Relaxed structures: Pd3CuO

In Pd3CuO, a fraction x of the Pd atoms was replaced by Co. Every composition used one cell of 10 atoms with 6 of these sites, and the atoms and the lattice relaxed.

Pd3CuO (Pm-3m), relaxed in PBEsol (Quantum ESPRESSO):
{"group": "Pm-3m", "cell": {"a": 4.081}, "sites": [["Cu", "1a", 0, 0, 0], ["O", "1b", 0.5, 0.5, 0.5], ["Pd", "3c", 0, 0.5, 0.5]]}

CoPd2CuO (P4/mmm), spin-polarized, relaxed in PBEsol (Quantum ESPRESSO):
{"group": "P4/mmm", "cell": {"a": 4.241, "c": 3.498}, "sites": [["Co", "1c", 0.5, 0.5, 0], ["Cu", "1a", 0, 0, 0], ["O", "1d", 0.5, 0.5, 0.5], ["Pd", "2e", 0, 0.5, 0.5]]}

CoPd2CuO (P4/mmm), spin-polarized, relaxed in r2SCAN (VASP) (doubtful):
{"group": "P4/mmm", "cell": {"a": 4.276, "c": 3.586}, "sites": [["Co", "1c", 0.5, 0.5, 0], ["Cu", "1a", 0, 0, 0], ["O", "1d", 0.5, 0.5, 0.5], ["Pd", "2e", 0, 0.5, 0.5]]}

Co2PdCuO (P4/mmm), spin-polarized, relaxed in PBEsol (Quantum ESPRESSO):
{"group": "P4/mmm", "cell": {"a": 3.672, "c": 4.241}, "sites": [["Co", "2e", 0, 0.5, 0.5], ["Cu", "1a", 0, 0, 0], ["O", "1d", 0.5, 0.5, 0.5], ["Pd", "1c", 0.5, 0.5, 0]]}

Co5PdCu2O2 (I4/mmm), spin-polarized, unstable to distortion according to a learned potential, relaxed in r2SCAN (VASP):
{"group": "I4/mmm", "cell": {"a": 5.153, "c": 8.793}, "sites": [["Co", "2a", 0, 0, 0], ["Co", "8f", 0.25, 0.25, 0.25], ["Cu", "4c", 0, 0.5, 0], ["O", "4e", 0, 0, 0.2041], ["Pd", "2b", 0, 0, 0.5]]}
